SrMg2In (P4/mmm)

This crystal was derived from SrMg2Tl (P4/mmm; itself made from MgTl by substitution) by replacing Tl by In.

Method
The geometry is from PBEsol (VASP, 450 eV cutoff) under symmetry constraints. Values from the machine-learned potential PET-MAD-S 1.6 follow a separate relaxation.

Computing times, on virtual CPUs of a shared Intel Xeon server
Method | k-points | One run
PBEsol (VASP) | 10×10×5 | 34 s on 1 CPU
PET-MAD-S 1.6 | n/a | under 1 s on 1 CPU
One run is the wall time to compute the 4-atom cell from scratch, at fixed geometry with those k-points, plus any analysis of its bands, orbitals and charges, which differs between methods.

A machine-learned potential finds that this structure, once disturbed, distorts and gains at least 13 meV per atom. The Fermi velocity is from interpolated bands, which at times puts it 10 to 20% too low. The density of states is a broadened average over interpolated bands, and can be 20% or more from the value at the Fermi level itself.

Properties
Formation energy (eV/atom): PBEsol gives −0.106, PET-MAD-S 1.6 gives −0.120
Volume per atom (Å³): PBEsol gives 28.36, PET-MAD-S 1.6 gives 28.72
Bulk modulus (GPa): PET-MAD-S 1.6 gives 30
Density of states at E_F (states/eV per atom): PBEsol gives 0.52
Highest phonon at Γ (cm⁻¹): PBEsol gives 216, PET-MAD-S 1.6 gives 208
Mean Fermi velocity (10⁵ m/s): PBEsol gives 6.9

It has no band gap in PBEsol.

Stability
At 0 K, PBEsol finds no imaginary vibration at the zone centre, though PET-MAD-S 1.6 finds a vibration that is very soft or unstable.

Structure
The crystal is tetragonal (P4/mmm). Its primitive cell in POSCAR format:
SrMg2In
1.0
3.9077 0 0
0 3.9077 0
0 0 7.4295
Mg Sr In
2 1 1
Direct
0 0 0.7048
0 0 0.2952
0.5 0.5 0
0.5 0.5 0.5